Computed properties of Hg6S2SeTe3 (C2/m)

This crystal was modelled from Pb6S2SeTe3 (C2/m) by replacing Pb by Hg.

How was it computed?
Structure relaxed by r2SCAN in the program VASP. Relaxed separately: PBEsol (GPAW) and the machine-learned potential PET-OMat-S.

Computing times, on virtual CPUs of a shared Intel Xeon server
Method | k-points | One run
r2SCAN (VASP) | 5×5×4 | not given
r2SCAN (GPAW) | 5×5×4 | 17 min on 8 CPUs
PBEsol (GPAW) | 5×5×4 | 1.8 min on 8 CPUs
revTPSS (VASP) | 5×5×4 | not given
TM (VASP) | 5×5×4 | not given
HSE06 (VASP) | 3×3×2 | not given
PET-OMat-S | n/a | under 1 s on 1 CPU
One run is the wall time to compute the 12-atom cell from scratch, at fixed geometry with those k-points, plus any analysis of its bands, orbitals and charges, which differs between methods.

A machine-learned potential finds that this structure, once disturbed, distorts and gains at least 92 meV per atom. The formation energy's elemental references include the S8 molecule. The density of states is a broadened average over interpolated bands, and can be 20% or more from the value at the Fermi level itself.

What does the calculation predict?
Property | Method and value
Formation energy (eV/atom) | r2SCAN gives −0.027, PBEsol gives −0.076, PET-OMat-S gives 0.029
Volume per atom (Å³) | r2SCAN gives 25.16, PBEsol gives 24.17, PET-OMat-S gives 25.87
Density of states within 0.4 eV of E_F (states/eV per atom) | r2SCAN gives 0.46, PBEsol gives 0.46

It has no band gap in r2SCAN. In GPAW, r2SCAN gives a formation energy of −0.075 eV/atom.

What is known of its stability?
At 0 K, PET-OMat-S finds it unstable, with imaginary vibration at the zone centre (down to 94i cm⁻¹).

Where are the atoms?
The crystal is monoclinic (C2/m). Its primitive cell in POSCAR format:
Hg6S2SeTe3
1.0
-7.1175 0.0074 0.004
3.5616 -6.1622 0.004
1.1804 2.0432 6.8863
S Se Te Hg
2 1 3 6
Direct
0.8335 0.1665 0.5
0.1665 0.8335 0.5
0.5 0.5 0.5
0 0 0
0.6665 0.3335 0
0.3335 0.6665 0
0.2344 0.2344 0.726
0.7656 0.7656 0.274
0.9173 0.5766 0.729
0.0827 0.4234 0.271
0.4234 0.0827 0.271
0.5766 0.9173 0.729